Relaxed structures: TaNbN2

The amount of C in TaNbN2 was varied, by putting it in place of one N atom in cells of 36 and 12 atoms. In each cell the atoms and the lattice relaxed.

C substituting for N in TaNbN2 (P-6), 5.56% C, relaxed in PBEsol:
36
Lattice="-2.5917 -4.5042 5.796 5.1833 -0.0003 5.7958 -2.5914 4.5031 5.7954" pbc="T T T"
Ta 0.001 0 1.457
N -1.006 -1.775 4.34
Ta -0.016 -0.001 4.339
C 2.042 0.002 4.346
N -1.016 1.767 4.34
Nb -2.589 -1.499 5.796
Nb -2.588 1.499 5.796
N -1.01 -1.757 7.246
Ta 0.003 -0.001 7.247
N -1.02 1.75 7.247
N 1.572 -2.751 7.254
N -3.162 0.006 7.253
N 2.03 0.006 7.256
N 1.583 2.743 7.254
Ta -0.004 -3.001 8.701
Nb -2.593 -1.498 8.694
Nb 2.597 -1.501 8.692
Ta -2.593 1.497 8.695
Ta 2.597 1.5 8.692
Nb -0.004 3.002 8.7
N 1.581 -2.731 10.135
N -1.007 -1.748 10.136
N -3.174 0.006 10.136
Ta 0.006 -0.001 10.134
N 2.033 0.006 10.136
N -1.018 1.74 10.135
N 1.592 2.724 10.135
Nb -0.002 -3.001 11.585
Nb -2.593 -1.5 11.591
Nb -2.593 1.498 11.591
Nb -0.001 2.998 11.585
N 1.579 -2.747 13.049
N -3.156 0.005 13.039
Ta -0.005 -0.001 13.05
N 1.591 2.739 13.05
Ta -0.024 -0.001 15.931

C substituting for N in TaNbN2 (P-6), 16.7% C, relaxed in PBEsol:
12
Lattice="5.1852 0.001 -0.0001 -2.5917 4.531 -0.001 -0.0001 -0.0013 5.7993" pbc="T T T"
Ta 0 0 1.454
N 2.025 0.007 1.454
N 4.173 1.756 1.455
N 1.591 2.77 1.455
Ta 2.594 1.51 2.907
Nb 0.001 3.024 2.907
C 2.029 0.002 4.348
Ta 5.15 0 4.345
N -1.009 1.773 4.342
N 1.594 2.752 4.342
Nb 2.594 1.508 5.791
Nb 0.001 3.02 5.79
